Crystal record: AgNaBeF4 (P63)

This crystal was derived from KNaBeF4 (P63; itself made from KLiBeF4 by substitution) by replacing K by Ag.

Method
We optimised the atoms and lattice with plane-wave r2SCAN in VASP, keeping the symmetry. We then ran the hybrid HSE06@PBE (GPAW) on the result. For comparison we relaxed it with PBEsol (GPAW).

Computing times, on virtual CPUs of a shared Intel Xeon server
Method | k-points | One run
r2SCAN (VASP) | 6×6×3 | not given
PBEsol (GPAW) | 6×6×3 | 1.8 min on 2 CPUs
MS2 (VASP) | 6×6×3 | not given
HSE06@PBE (GPAW) | 3×3×2 | 2.6 min on 2 CPUs
One run is the wall time to compute the 14-atom cell from scratch, at fixed geometry with those k-points, plus any analysis of its bands, orbitals and charges, which differs between methods.

A machine-learned potential finds that this structure, once disturbed, distorts and gains at least 39 meV per atom.

Structure
data_AgNaBeF4
_symmetry_space_group_name_H-M 'P63'
_symmetry_Int_Tables_number 173
_cell_length_a 5.198
_cell_length_b 5.198
_cell_length_c 7.888
_cell_angle_alpha 90
_cell_angle_beta 90
_cell_angle_gamma 120
loop_
_atom_site_label
_atom_site_fract_x
_atom_site_fract_y
_atom_site_fract_z
Be1 0.3333 0.6667 0.2044
F1 0.1066 0.3485 0.265
F2 0.3333 0.6667 0.0119
Na1 0.6667 0.3333 0.2468
Ag1 0 0 0.008

Stability
At 0 K, the machine-learned potential SevenNet-0 finds it unstable, with imaginary vibration at the zone centre (down to 82i cm⁻¹).

Properties
Band gap (eV): r2SCAN gives 3.03, HSE06@PBE gives 4.60, PBEsol gives 2.44
Formation energy (eV/atom): r2SCAN gives −2.653, PBEsol gives −2.342
Volume per atom (Å³): r2SCAN gives 13.18, PBEsol gives 13.34
Harmonic-mean electron mass (m_e): r2SCAN gives 0.629, PBEsol gives 0.607

In r2SCAN the gap is direct; the valence edge is mainly Ag d; the conduction edge is mainly Ag s. The machine-learned potential SevenNet-0 disagrees on the volume per atom, giving 14.29 Å³.